Relaxed structures: LiVF6

The amount of O in LiVF6 was varied, by putting it in place of one F atom (site 2 of 2) in cells of 48, 32 and 8 atoms. In each cell the atoms and the lattice relaxed.

LiVF6 (C2/m), relaxed in PBEsol (our DFT code):
{"group": "C2/m", "cell": {"a": 9.219, "b": 5.383, "c": 5.323, "beta": 125.26}, "sites": [["F", "4i", 0.2335, 0.5, 0.7871], ["F", "8j", 0.0269, 0.2662, 0.2934], ["Li", "2a", 0, 0, 0], ["V", "2d", 0, 0.5, 0.5]]}

LiVF6 (C2/m), relaxed in PBEsol+U (VASP):
{"group": "C2/m", "cell": {"a": 9.109, "b": 5.386, "c": 5.253, "beta": 125.22}, "sites": [["F", "4i", 0.2348, 0.5, 0.6545], ["F", "8j", 0.0401, 0.2642, 0.7753], ["Li", "2a", 0, 0, 0], ["V", "2d", 0, 0.5, 0.5]]}

LiVF6 (C2/m), relaxed in HISS (our DFT code):
{"group": "C2/m", "cell": {"a": 9.261, "b": 5.363, "c": 5.347, "beta": 125.26}, "sites": [["F", "4i", 0.2316, 0.5, 0.7034], ["F", "8j", 0.0141, 0.2683, 0.7457], ["Li", "2a", 0, 0, 0], ["V", "2d", 0, 0.5, 0.5]]}

O substituting for F (site 2 of 2) in LiVF6 (C2/m), 2.78% O, spin-polarized, relaxed in PBEsol (our DFT code):
48
Lattice="-9.2193 -0.0006 0.0253 -3.0712 0.001 -8.6982 -4.6102 -8.0863 0.0138" pbc="T T T"
Li -16.885 -8.078 -8.639
F -5.877 -2.728 -7.77
F -10.527 -5.359 -7.742
F -15.182 -7.973 -7.647
F -12.827 -7.003 -7.49
F -8.374 -6.607 -7.439
F -8.391 -4.08 -7.37
F -12.965 -3.998 -7.351
F -3.725 -1.468 -7.449
O -8.344 -1.238 -7.385
V -13.833 -8.067 -6.466
V -9.248 -5.381 -6.499
V -4.612 -2.698 -6.517
F -9.99 -1.387 -5.7
F -5.497 -1.413 -5.657
F -14.712 -6.755 -5.579
F -10.11 -6.669 -5.623
F -10.15 -4.163 -5.562
F -5.503 -3.918 -5.579
F -7.97 -5.388 -5.266
F -12.555 -2.668 -5.249
F -12.627 -7.97 -5.14
Li -6.133 -5.403 -4.356
Li -10.797 -8.081 -4.342
Li -10.768 -2.742 -4.296
F -4.321 -5.382 -3.398
F -8.964 -2.685 -3.392
F -4.349 -0.014 -3.42
F -6.792 -6.841 -3.089
F -6.825 -3.975 -3.056
F -6.792 -1.455 -3.084
F -2.194 -1.265 -3.096
F -11.376 -6.64 -3.02
F -11.399 -4.123 -2.999
V -7.676 -2.693 -2.162
V -3.064 0 -2.19
V -12.28 -5.402 -2.123
F -8.539 -6.807 -1.291
F -8.521 -1.418 -1.254
F -3.941 -1.246 -1.261
F -13.164 -6.668 -1.245
F -3.951 -4.153 -1.236
F -8.572 -3.931 -1.243
F -1.784 -0.003 -0.952
F -11.016 -5.403 -0.861
F -6.388 -2.708 -0.932
Li -9.202 -5.376 -0.012
Li -4.587 -2.728 -0.016

O substituting for F (site 2 of 2) in LiVF6 (C2/m), 2.78% O, spin-polarized, relaxed in HISS (our DFT code):
48
Lattice="-9.2635 0.0136 0.0278 -3.0836 -0.0037 -8.7356 -4.6199 -8.0552 0.0063" pbc="T T T"
Li -16.949 -8.038 -8.676
F -10.636 -5.33 -7.661
F -5.963 -2.71 -7.693
F -15.312 -7.923 -7.559
F -13.012 -6.924 -7.537
F -8.489 -6.559 -7.543
F -13.087 -3.93 -7.454
F -3.831 -1.449 -7.503
O -8.46 -1.209 -7.487
F -8.503 -4.07 -7.447
V -13.899 -8.016 -6.491
V -9.281 -5.361 -6.537
V -4.629 -2.69 -6.548
F -9.969 -1.355 -5.691
F -10.061 -6.644 -5.623
F -5.428 -3.923 -5.586
F -5.45 -1.446 -5.614
F -14.711 -6.759 -5.517
F -10.096 -4.166 -5.535
F -7.93 -5.38 -5.419
F -12.549 -2.659 -5.384
F -12.602 -7.943 -5.283
Li -10.827 -8.045 -4.367
Li -6.16 -5.379 -4.374
Li -10.809 -2.709 -4.328
F -9.046 -8.051 -3.312
F -4.4 -5.361 -3.299
F -9.066 -2.643 -3.287
F -6.933 -3.914 -3.153
F -2.269 -1.217 -3.182
F -6.907 -6.788 -3.115
F -11.491 -6.568 -3.105
F -11.54 -4.084 -3.053
F -6.907 -1.426 -3.112
V -7.707 -2.677 -2.172
V -3.074 -0.001 -2.196
V -12.325 -5.368 -2.139
F -3.863 -1.264 -1.255
F -8.494 -6.83 -1.216
F -13.115 -6.64 -1.224
F -3.882 -4.171 -1.183
F -8.513 -3.929 -1.234
F -8.473 -1.446 -1.18
F -6.344 -2.719 -1.063
F -1.724 -0.021 -1.071
F -10.987 -5.369 -0.993
Li -9.237 -5.354 -0.007
Li -4.597 -2.731 -0.033

O substituting for F (site 2 of 2) in LiVF6 (C2/m), 2.78% O, spin-polarized, relaxed in HSE06 (our DFT code):
48
Lattice="-9.3125 0.0111 0.0293 -3.0987 -0.0034 -8.7817 -4.6466 -8.0896 0.0081" pbc="T T T"
Li -17.036 -8.076 -8.715
F -10.724 -5.35 -7.663
F -6.024 -2.717 -7.699
F -15.427 -7.95 -7.556
F -13.105 -6.961 -7.599
F -8.563 -6.583 -7.608
F -3.873 -1.453 -7.558
F -8.577 -4.08 -7.499
F -13.182 -3.95 -7.513
O -8.536 -1.211 -7.55
V -9.332 -5.384 -6.57
V -4.654 -2.701 -6.581
V -13.977 -8.052 -6.523
F -9.999 -1.374 -5.714
F -10.09 -6.679 -5.638
F -5.436 -3.942 -5.598
F -5.455 -1.451 -5.622
F -14.764 -6.788 -5.52
F -7.946 -5.406 -5.483
F -10.127 -4.189 -5.535
F -12.59 -2.677 -5.442
F -12.645 -7.983 -5.338
Li -10.888 -8.079 -4.391
Li -6.192 -5.405 -4.398
Li -10.87 -2.729 -4.345
F -9.119 -8.083 -3.295
F -4.45 -5.38 -3.28
F -9.141 -2.648 -3.269
F -6.996 -3.93 -3.192
F -2.303 -1.223 -3.221
F -6.965 -6.816 -3.147
F -11.575 -6.596 -3.139
F -11.624 -4.099 -3.077
F -6.965 -1.429 -3.142
V -7.746 -2.689 -2.183
V -3.088 -0.001 -2.208
V -12.391 -5.393 -2.145
F -8.512 -6.859 -1.201
F -13.161 -6.676 -1.211
F -3.879 -4.191 -1.162
F -8.535 -3.949 -1.223
F -8.489 -1.455 -1.161
F -3.861 -1.272 -1.246
F -6.349 -2.737 -1.103
F -1.704 -0.027 -1.11
F -11.018 -5.396 -1.025
Li -9.283 -5.374 -0.01
Li -4.62 -2.745 -0.034

O substituting for F (site 2 of 2) in LiVF6 (C2/m), 4.17% O, spin-polarized, relaxed in PBEsol (our DFT code):
32
Lattice="3.077 5.396 -4.3681 3.0805 -5.4023 -4.3734 -9.2217 0.003 0.0335" pbc="T T T"
Li -3.055 0.03 -8.678
F -1.329 0.117 -7.717
F 1.018 1.074 -7.55
F -3.722 -1.416 -7.403
O 0.875 -1.275 -7.428
F -3.8 1.455 -7.442
V -4.597 -2.678 -6.503
V 0.016 0.004 -6.536
F -0.759 -1.408 -5.762
F 3.73 -1.423 -5.646
F -0.882 1.284 -5.621
F 3.71 1.464 -5.631
F -3.319 -2.667 -5.253
F -3.332 2.689 -5.296
F 1.222 0.103 -5.212
Li -1.509 -2.746 -4.396
Li 3.029 0.021 -4.364
Li -1.499 2.63 -4.399
F 0.211 -2.656 -3.395
F -4.358 -0.027 -3.412
F 0.284 2.702 -3.417
F -6.833 -1.425 -3.055
F -2.208 -1.297 -3.099
F -2.196 1.232 -3.101
F -6.778 1.467 -3.011
V 1.514 -2.68 -2.173
V -3.067 -0.027 -2.189
F -3.939 -1.27 -1.256
F -3.934 1.24 -1.287
F 0.667 1.466 -1.258
F 0.673 -1.415 -1.247
F -1.778 -0.021 -0.963

O substituting for F (site 2 of 2) in LiVF6 (C2/m), 4.17% O, spin-polarized, relaxed in r2SCAN (our DFT code):
32
Lattice="2.9875 5.3489 -4.2188 2.992 -5.3776 -4.2509 -8.9829 0.004 0.0129" pbc="T T T"
F -1.187 0.087 -7.683
F 1.101 1.06 -7.225
F -3.505 -1.424 -7.121
O 0.965 -1.314 -7.121
F -3.585 1.409 -7.122
V -4.491 -2.676 -6.332
V -0.006 -0.01 -6.339
V 4.462 2.679 -6.327
F -0.878 -1.4 -5.652
F 3.523 -1.413 -5.554
F -1.002 1.272 -5.549
F 3.469 1.441 -5.521
F -3.358 -2.686 -4.951
F 1.046 0.085 -4.889
F -3.385 2.662 -4.948
Li -1.483 -2.738 -4.265
Li -1.471 2.605 -4.268
Li -5.987 -5.341 -4.217
Li 2.937 0.009 -4.226
F 0.338 -2.659 -3.483
F -4.131 -0.019 -3.498
F 0.393 2.699 -3.484
F -6.523 -1.424 -2.904
F -2.041 -1.304 -2.937
F -2.009 1.221 -2.929
F -6.51 1.433 -2.86
V -2.993 -0.03 -2.133
F 0.528 -1.394 -1.31
F -3.971 -1.271 -1.314
F -3.954 1.237 -1.337
F 0.506 1.457 -1.3
F -1.86 -0.03 -0.76

O substituting for F (site 2 of 2) in LiVF6 (C2/m), 4.17% O, spin-polarized, relaxed in HISS (our DFT code):
32
Lattice="3.0712 5.3616 -4.3173 3.0518 -5.3992 -4.3774 -9.1821 -0.0164 0.0249" pbc="T T T"
Li -3.05 -0.026 -8.641
F -1.317 0.084 -7.68
F 1.024 0.968 -7.536
F -3.655 -1.563 -7.434
O 0.827 -1.362 -7.345
F -3.852 1.324 -7.324
V -4.59 -2.716 -6.491
V 0.004 -0.014 -6.502
F 3.775 -1.371 -5.703
F -0.821 -1.319 -5.671
F -0.819 1.338 -5.669
F 3.655 -3.846 -5.57
F 3.641 1.533 -5.536
F -3.332 -2.715 -5.252
F -3.331 2.626 -5.27
F 1.202 0.078 -5.198
Li -1.516 -2.766 -4.386
Li -1.487 2.586 -4.376
Li 3.011 0.007 -4.336
F 0.216 -2.661 -3.387
F -4.329 -0.033 -3.387
F 0.304 2.686 -3.384
F -6.758 -1.558 -3.119
F -2.132 1.108 -3.135
F -2.271 -1.378 -3.017
F -6.819 1.352 -2.917
V 1.5 -2.686 -2.179
V -3.055 -0.047 -2.179
F 0.734 -1.35 -1.331
F -3.843 1.29 -1.345
F -3.978 -1.183 -1.207
F -1.782 -0.05 -0.966

O substituting for F (site 2 of 2) in LiVF6 (C2/m), 4.17% O, spin-polarized, relaxed in HSE06 (our DFT code):
32
Lattice="3.0866 5.3903 -4.359 3.0812 -5.4234 -4.4036 -9.2343 -0.0045 0.0355" pbc="T T T"
Li -3.056 -0.006 -8.694
F -1.333 0.1 -7.713
F 1.018 1.002 -7.583
F -3.696 -1.52 -7.463
O 0.843 -1.332 -7.426
F -3.864 1.376 -7.408
V -4.604 -2.713 -6.526
V 0.01 -0.009 -6.545
F -0.792 -1.352 -5.73
F 3.796 -1.404 -5.71
F -0.825 1.324 -5.673
F 3.719 -3.895 -5.62
F 3.689 1.514 -5.598
F -3.325 -2.713 -5.294
F -3.334 2.651 -5.322
F 1.227 0.079 -5.245
Li -1.513 -2.773 -4.416
Li 3.032 0.01 -4.37
Li -1.49 2.604 -4.414
F 0.208 -2.664 -3.392
F -4.362 -0.023 -3.396
F 0.292 2.702 -3.396
F -6.818 -1.519 -3.112
F -2.269 -1.349 -3.067
F -2.168 1.155 -3.141
F -6.844 1.402 -2.963
V 1.513 -2.695 -2.191
V -3.069 -0.038 -2.193
F 0.735 -1.381 -1.304
F -3.873 1.277 -1.322
F -3.972 -1.213 -1.228
F -1.779 -0.045 -0.985

O substituting for F (site 2 of 2) in LiVF6 (C2/m), 16.7% O, spin-polarized, relaxed in PBEsol (our DFT code):
8
Lattice="3.3257 -0.1793 -4.8478 -4.5247 -2.673 0.216 -4.593 2.7751 0.4069" pbc="T T T"
F -4.239 0.252 -3.285
F -1.846 0.972 -3.251
O -2.344 -1.467 -2.685
V -2.861 0.073 -2.134
F -3.761 -1.302 -1.21
F -3.824 1.193 -1.061
F -1.592 0.237 -0.861
Li -4.397 2.547 0.107

O substituting for F (site 2 of 2) in LiVF6 (C2/m), 16.7% O, spin-polarized, relaxed in HSE06 (our DFT code):
8
Lattice="3.218 -0.174 -4.5755 -4.5519 -2.7117 0.0891 -4.6582 2.8841 0.2302" pbc="T T T"
F -2.094 1.089 -3.173
O -2.288 -1.238 -3.079
F -4.464 0.219 -3.136
V -3.019 0.044 -2.094
F -3.754 -1.338 -1.275
F -3.777 1.347 -1.074
F -1.691 0.076 -0.895
Li -4.544 2.681 0.059
